Relaxed structures: TaNbCo4Al2

In TaNbCo4Al2, every Nb atom was replaced by Ti, Mo or W. Each began in the structure of TaNbCo4Al2, and the atoms and the lattice relaxed within its symmetry.

TaNbCo4Al2 (P4/mmm), spin-polarized, relaxed in OFR2 (VASP):
{"group": "P4/mmm", "cell": {"a": 4.169, "c": 5.89}, "sites": [["Al", "1b", 0, 0, 0.5], ["Al", "1c", 0.5, 0.5, 0], ["Co", "4i", 0, 0.5, 0.2507], ["Nb", "1a", 0, 0, 0], ["Ta", "1d", 0.5, 0.5, 0.5]]}

TaNbCo4Al2 (P4/mmm), spin-polarized, relaxed in TPSS (VASP):
{"group": "P4/mmm", "cell": {"a": 4.187, "c": 5.918}, "sites": [["Al", "1b", 0, 0, 0.5], ["Al", "1c", 0.5, 0.5, 0], ["Co", "4i", 0, 0.5, 0.2508], ["Nb", "1a", 0, 0, 0], ["Ta", "1d", 0.5, 0.5, 0.5]]}

TaTiCo4Al2 (P4/mmm), spin-polarized, relaxed in PBEsol (VASP) (doubtful):
{"group": "P4/mmm", "cell": {"a": 4.123, "c": 5.822}, "sites": [["Al", "1b", 0, 0, 0.5], ["Al", "1c", 0.5, 0.5, 0], ["Co", "4i", 0, 0.5, 0.248], ["Ta", "1d", 0.5, 0.5, 0.5], ["Ti", "1a", 0, 0, 0]]}

TaTiCo4Al2 (P4/mmm), spin-polarized, relaxed in OFR2 (VASP):
{"group": "P4/mmm", "cell": {"a": 4.126, "c": 5.829}, "sites": [["Al", "1b", 0, 0, 0.5], ["Al", "1c", 0.5, 0.5, 0], ["Co", "4i", 0, 0.5, 0.2483], ["Ta", "1d", 0.5, 0.5, 0.5], ["Ti", "1a", 0, 0, 0]]}

TaMoCo4Al2 (P4/mmm), spin-polarized, relaxed in OFR2 (VASP):
{"group": "P4/mmm", "cell": {"a": 4.139, "c": 5.874}, "sites": [["Al", "1b", 0, 0, 0.5], ["Al", "1c", 0.5, 0.5, 0], ["Co", "4i", 0, 0.5, 0.2475], ["Mo", "1a", 0, 0, 0], ["Ta", "1d", 0.5, 0.5, 0.5]]}

TaWCo4Al2 (P4/mmm), spin-polarized, relaxed in OFR2 (VASP) (doubtful):
{"group": "P4/mmm", "cell": {"a": 4.145, "c": 5.868}, "sites": [["Al", "1b", 0, 0, 0.5], ["Al", "1c", 0.5, 0.5, 0], ["Co", "4i", 0, 0.5, 0.2456], ["Ta", "1d", 0.5, 0.5, 0.5], ["W", "1a", 0, 0, 0]]}

TaWCo4Al2 (P4/mmm), spin-polarized, relaxed in TPSS (VASP) (doubtful):
{"group": "P4/mmm", "cell": {"a": 4.164, "c": 5.895}, "sites": [["Al", "1b", 0, 0, 0.5], ["Al", "1c", 0.5, 0.5, 0], ["Co", "4i", 0, 0.5, 0.2458], ["Ta", "1d", 0.5, 0.5, 0.5], ["W", "1a", 0, 0, 0]]}
